Relaxed structures: Mn3Sn

In Mn3Sn, one Sn atom in 6 was replaced by Li, Si or Au. All runs used one cell of 24 atoms, in which the atoms and the lattice relaxed.

Li substituting for Sn in Mn3Sn (P63/mmc), 1 in 6, spin-polarized, relaxed in PBEsol:
{"group": "R32", "cell": {"a": 9.222, "c": 12.658}, "sites": [["Li", "3b", 0, 0, 0.5], ["Mn", "9d", 0, 0.8213, 0], ["Mn", "9e", 0, 0.5238, 0.5], ["Mn", "18f", 0.0003, 0.8193, 0.3397], ["Mn", "18f", 0.0055, 0.5172, 0.1664], ["Sn", "6c", 0, 0, 0.1709], ["Sn", "9d", 0, 0.3333, 0]]}

Li substituting for Sn in Mn3Sn (P63/mmc), 1 in 6, spin-polarized, relaxed in r2SCAN (second run):
{"group": "R32", "cell": {"a": 9.967, "c": 13.841}, "sites": [["Li", "3a", 0, 0, 0], ["Mn", "9d", 0, 0.5072, 0], ["Mn", "9e", 0, 0.8307, 0.5], ["Mn", "18f", 0.0006, 0.831, 0.1633], ["Mn", "18f", 0.0024, 0.5029, 0.6667], ["Sn", "6c", 0, 0, 0.3323], ["Sn", "9e", 0, 0.3338, 0.5]]}

Si substituting for Sn in Mn3Sn (P63/mmc), 1 in 6, spin-polarized, relaxed in r2SCAN:
{"group": "R32", "cell": {"a": 9.847, "c": 13.687}, "sites": [["Mn", "9d", 0, 0.5056, 0], ["Mn", "9e", 0, 0.8272, 0.5], ["Mn", "18f", 0.0013, 0.8364, 0.8381], ["Mn", "18f", 0.0088, 0.506, 0.666], ["Si", "3a", 0, 0, 0], ["Sn", "6c", 0, 0, 0.3332], ["Sn", "9e", 0, 0.332, 0.5]]}

Si substituting for Sn in Mn3Sn (P63/mmc), 1 in 6, spin-polarized, relaxed in PBEsol:
{"group": "R32", "cell": {"a": 9.184, "c": 12.671}, "sites": [["Mn", "9d", 0, 0.8123, 0], ["Mn", "9e", 0, 0.5195, 0.5], ["Mn", "18f", 0.0017, 0.8286, 0.3382], ["Mn", "18f", 0.009, 0.5174, 0.1657], ["Si", "3b", 0, 0, 0.5], ["Sn", "6c", 0, 0, 0.1653], ["Sn", "9d", 0, 0.3318, 0]]}

Au substituting for Sn in Mn3Sn (P63/mmc), 1 in 6, spin-polarized, relaxed in r2SCAN:
{"group": "R32", "cell": {"a": 9.973, "c": 13.858}, "sites": [["Au", "3a", 0, 0, 0], ["Mn", "9d", 0, 0.5062, 0], ["Mn", "9e", 0, 0.8297, 0.5], ["Mn", "18f", 0.0021, 0.8311, 0.8357], ["Mn", "18f", 0.0029, 0.5016, 0.667], ["Sn", "6c", 0, 0, 0.3337], ["Sn", "9e", 0, 0.3314, 0.5]]}

Au substituting for Sn in Mn3Sn (P63/mmc), 1 in 6, spin-polarized, relaxed in PBEsol:
{"group": "R32", "cell": {"a": 9.249, "c": 12.609}, "sites": [["Au", "3b", 0, 0, 0.5], ["Mn", "9d", 0, 0.8151, 0], ["Mn", "9e", 0, 0.5198, 0.5], ["Mn", "18f", 0.0006, 0.8178, 0.3363], ["Mn", "18f", 0.0043, 0.5207, 0.1663], ["Sn", "6c", 0, 0, 0.1674], ["Sn", "9d", 0, 0.3332, 0]]}
